Relaxed structures: PtPdNi2Si2

In PtPdNi2Si2, every Pd atom was replaced by Ir or Au. Each began in the structure of PtPdNi2Si2, and the atoms and the lattice relaxed within its symmetry.

PtPdNi2Si2 (P3m1), relaxed in r2SCAN (our DFT code):
{"group": "P3m1", "cell": {"a": 3.842, "c": 6.281}, "sites": [["Ni", "1a", 0, 0, 0.0155], ["Ni", "1c", "2/3", "1/3", 0.7927], ["Pd", "1b", "1/3", "2/3", 0.2858], ["Pt", "1a", 0, 0, 0.5583], ["Si", "1b", "1/3", "2/3", 0.703], ["Si", "1c", "2/3", "1/3", 0.1448]]}

PtPdNi2Si2 (P3m1), relaxed in PBEsol (our DFT code):
{"group": "P3m1", "cell": {"a": 3.869, "c": 6.034}, "sites": [["Ni", "1a", 0, 0, 0.0134], ["Ni", "1c", "2/3", "1/3", 0.788], ["Pd", "1b", "1/3", "2/3", 0.2808], ["Pt", "1a", 0, 0, 0.5516], ["Si", "1b", "1/3", "2/3", 0.7119], ["Si", "1c", "2/3", "1/3", 0.1543]]}

PtPdNi2Si2 (P3m1), relaxed in N12 (VASP) (doubtful: it relaxed to a cell whose proportions differ from the given one's by over 8%):
{"group": "P3m1", "cell": {"a": 3.952, "c": 5.645}, "sites": [["Ni", "1a", 0, 0, 0.0104], ["Ni", "1c", "2/3", "1/3", 0.7805], ["Pd", "1b", "1/3", "2/3", 0.2643], ["Pt", "1a", 0, 0, 0.538], ["Si", "1b", "1/3", "2/3", 0.7293], ["Si", "1c", "2/3", "1/3", 0.1775]]}

PtPdNi2Si2 (P3m1), relaxed in AM05 (VASP) (doubtful: it relaxed to a cell whose proportions differ from the given one's by over 8%):
{"group": "P3m1", "cell": {"a": 3.932, "c": 5.685}, "sites": [["Ni", "1a", 0, 0, 0.011], ["Ni", "1c", "2/3", "1/3", 0.7806], ["Pd", "1b", "1/3", "2/3", 0.2689], ["Pt", "1a", 0, 0, 0.5413], ["Si", "1b", "1/3", "2/3", 0.7269], ["Si", "1c", "2/3", "1/3", 0.1713]]}

PtPdNi2Si2 (P3m1), relaxed in SCAN (VASP):
{"group": "P3m1", "cell": {"a": 3.823, "c": 6.198}, "sites": [["Ni", "1a", 0, 0, 0.0157], ["Ni", "1c", "2/3", "1/3", 0.7907], ["Pd", "1b", "1/3", "2/3", 0.2859], ["Pt", "1a", 0, 0, 0.5589], ["Si", "1b", "1/3", "2/3", 0.7028], ["Si", "1c", "2/3", "1/3", 0.1459]]}

PtIrNi2Si2 (P3m1), relaxed in r2SCAN (our DFT code):
{"group": "P3m1", "cell": {"a": 3.878, "c": 6.078}, "sites": [["Ir", "1b", "1/3", "2/3", 0.2762], ["Ni", "1a", 0, 0, 0.0113], ["Ni", "1c", "2/3", "1/3", 0.7955], ["Pt", "1a", 0, 0, 0.5577], ["Si", "1b", "1/3", "2/3", 0.6925], ["Si", "1c", "2/3", "1/3", 0.1667]]}

PtIrNi2Si2 (P3m1), relaxed in PBEsol (our DFT code):
{"group": "P3m1", "cell": {"a": 3.908, "c": 5.848}, "sites": [["Ir", "1b", "1/3", "2/3", 0.2706], ["Ni", "1a", 0, 0, 0.0086], ["Ni", "1c", "2/3", "1/3", 0.7893], ["Pt", "1a", 0, 0, 0.5518], ["Si", "1b", "1/3", "2/3", 0.7053], ["Si", "1c", "2/3", "1/3", 0.1745]]}

PtIrNi2Si2 (P3m1), relaxed in N12 (VASP) (doubtful: it relaxed to a cell whose proportions differ from the given one's by over 8%):
{"group": "P3m1", "cell": {"a": 3.964, "c": 5.578}, "sites": [["Ir", "1b", "1/3", "2/3", 0.2577], ["Ni", "1a", 0, 0, 0.0063], ["Ni", "1c", "2/3", "1/3", 0.7821], ["Pt", "1a", 0, 0, 0.5416], ["Si", "1b", "1/3", "2/3", 0.7204], ["Si", "1c", "2/3", "1/3", 0.1919]]}

PtIrNi2Si2 (P3m1), relaxed in AM05 (VASP) (doubtful: it relaxed to a cell whose proportions differ from the given one's by over 8%):
{"group": "P3m1", "cell": {"a": 3.934, "c": 5.687}, "sites": [["Ir", "1b", "1/3", "2/3", 0.2652], ["Ni", "1a", 0, 0, 0.0067], ["Ni", "1c", "2/3", "1/3", 0.7845], ["Pt", "1a", 0, 0, 0.547], ["Si", "1b", "1/3", "2/3", 0.7154], ["Si", "1c", "2/3", "1/3", 0.1813]]}

PtIrNi2Si2 (P3m1), relaxed in SCAN (VASP):
{"group": "P3m1", "cell": {"a": 3.859, "c": 5.974}, "sites": [["Ir", "1b", "1/3", "2/3", 0.2761], ["Ni", "1a", 0, 0, 0.0118], ["Ni", "1c", "2/3", "1/3", 0.7934], ["Pt", "1a", 0, 0, 0.5565], ["Si", "1b", "1/3", "2/3", 0.6934], ["Si", "1c", "2/3", "1/3", 0.1688]]}

PtAuNi2Si2 (P3m1), relaxed in r2SCAN (our DFT code):
{"group": "P3m1", "cell": {"a": 3.858, "c": 6.502}, "sites": [["Au", "1b", "1/3", "2/3", 0.2989], ["Ni", "1a", 0, 0, 0.0107], ["Ni", "1c", "2/3", "1/3", 0.7863], ["Pt", "1a", 0, 0, 0.5667], ["Si", "1b", "1/3", "2/3", 0.7155], ["Si", "1c", "2/3", "1/3", 0.1221]]}

PtAuNi2Si2 (P3m1), relaxed in PBEsol (our DFT code):
{"group": "P3m1", "cell": {"a": 3.86, "c": 6.37}, "sites": [["Au", "1b", "1/3", "2/3", 0.2977], ["Ni", "1a", 0, 0, 0.009], ["Ni", "1c", "2/3", "1/3", 0.7828], ["Pt", "1a", 0, 0, 0.5635], ["Si", "1b", "1/3", "2/3", 0.7215], ["Si", "1c", "2/3", "1/3", 0.1255]]}

PtAuNi2Si2 (P3m1), relaxed in N12 (VASP):
{"group": "P3m1", "cell": {"a": 3.881, "c": 6.238}, "sites": [["Au", "1b", "1/3", "2/3", 0.2935], ["Ni", "1a", 0, 0, 0.0102], ["Ni", "1c", "2/3", "1/3", 0.7775], ["Pt", "1a", 0, 0, 0.5586], ["Si", "1b", "1/3", "2/3", 0.7326], ["Si", "1c", "2/3", "1/3", 0.1277]]}

PtAuNi2Si2 (P3m1), relaxed in AM05 (VASP):
{"group": "P3m1", "cell": {"a": 3.862, "c": 6.315}, "sites": [["Au", "1b", "1/3", "2/3", 0.2973], ["Ni", "1a", 0, 0, 0.0082], ["Ni", "1c", "2/3", "1/3", 0.7812], ["Pt", "1a", 0, 0, 0.5627], ["Si", "1b", "1/3", "2/3", 0.7236], ["Si", "1c", "2/3", "1/3", 0.1271]]}

PtAuNi2Si2 (P3m1), relaxed in SCAN (VASP):
{"group": "P3m1", "cell": {"a": 3.84, "c": 6.377}, "sites": [["Au", "1b", "1/3", "2/3", 0.2979], ["Ni", "1a", 0, 0, 0.0154], ["Ni", "1c", "2/3", "1/3", 0.7843], ["Pt", "1a", 0, 0, 0.5655], ["Si", "1b", "1/3", "2/3", 0.7115], ["Si", "1c", "2/3", "1/3", 0.1254]]}
